Relaxed structures: Nb2AsP

A uniaxial stress strained Nb2AsP along [100]. Positive strain is tensile. Indices refer to the conventional cell of the ordered crystal (Cm). On the tetragonal axes of the simpler crystal in which P and As aren't told apart, [100] is of the type <101>. The atoms and the rest of the lattice relaxed, so that the only stress is the imposed one.

Nb2AsP (Cm), -2% uniaxial strain along [100], relaxed in PBE (VASP):
{"group": "Cm", "cell": {"a": 11.831, "b": 3.418, "c": 6.868, "beta": 106.11}, "sites": [["As", "2a", 0.1682, 0.5, 0.5848], ["As", "2a", 0.4193, 0.5, 0.4612], ["Nb", "2a", 0.2467, 0, 0.3614], ["Nb", "2a", 0.2512, 0, 0.8821], ["Nb", "2a", 0.4986, 0, 0.7623], ["Nb", "2a", 0.4999, 0, 0.2389], ["P", "2a", 0.1681, 0.5, 0.0822], ["P", "2a", 0.4175, 0.5, 0.9618]]}

Nb2AsP (Cm), -1% uniaxial strain along [100], relaxed in PBE (VASP):
{"group": "Cm", "cell": {"a": 11.952, "b": 3.409, "c": 6.854, "beta": 106.22}, "sites": [["As", "2a", 0.1679, 0.5, 0.5849], ["As", "2a", 0.4189, 0.5, 0.4601], ["Nb", "2a", 0.0003, 0.5, 0.2389], ["Nb", "2a", 0.2468, 0, 0.3626], ["Nb", "2a", 0.2515, 0, 0.8831], ["Nb", "2a", 0.499, 0, 0.7621], ["P", "2a", 0.1678, 0.5, 0.0822], ["P", "2a", 0.4174, 0.5, 0.9609]]}

Nb2AsP (Cm), +1% uniaxial strain along [100], relaxed in PBE (VASP):
{"group": "Cm", "cell": {"a": 12.194, "b": 3.389, "c": 6.829, "beta": 106.49}, "sites": [["As", "2a", 0.0819, 0, 0.5422], ["As", "2a", 0.3329, 0, 0.4147], ["Nb", "2a", 0.0002, 0.5, 0.2384], ["Nb", "2a", 0.2479, 0.5, 0.1148], ["Nb", "2a", 0.2529, 0.5, 0.6348], ["Nb", "2a", 0.499, 0, 0.7613], ["P", "2a", 0.0829, 0, 0.0412], ["P", "2a", 0.3328, 0, 0.9179]]}

Nb2AsP (Cm), +2% uniaxial strain along [100], relaxed in PBE (VASP):
{"group": "Cm", "cell": {"a": 12.314, "b": 3.381, "c": 6.815, "beta": 106.65}, "sites": [["As", "2a", 0.0824, 0, 0.5435], ["As", "2a", 0.3332, 0, 0.4146], ["Nb", "2a", 0.2475, 0.5, 0.1135], ["Nb", "2a", 0.2525, 0.5, 0.6334], ["Nb", "2a", 0.4987, 0, 0.7614], ["Nb", "2a", 0.5, 0, 0.2388], ["P", "2a", 0.0832, 0, 0.0422], ["P", "2a", 0.3331, 0, 0.9179]]}

Nb2AsP (Cm), +2% uniaxial strain along [100], other dimensions held, relaxed in PBE (VASP):
{"group": "Cm", "cell": {"a": 12.314, "b": 3.398, "c": 6.852, "beta": 106.64}, "sites": [["As", "2a", 0.0822, 0, 0.5431], ["As", "2a", 0.3331, 0, 0.4146], ["Nb", "2a", 0, 0.5, 0.2385], ["Nb", "2a", 0.2477, 0.5, 0.1138], ["Nb", "2a", 0.2527, 0.5, 0.6339], ["Nb", "2a", 0.4988, 0, 0.7616], ["P", "2a", 0.083, 0, 0.0419], ["P", "2a", 0.333, 0, 0.9179]]}
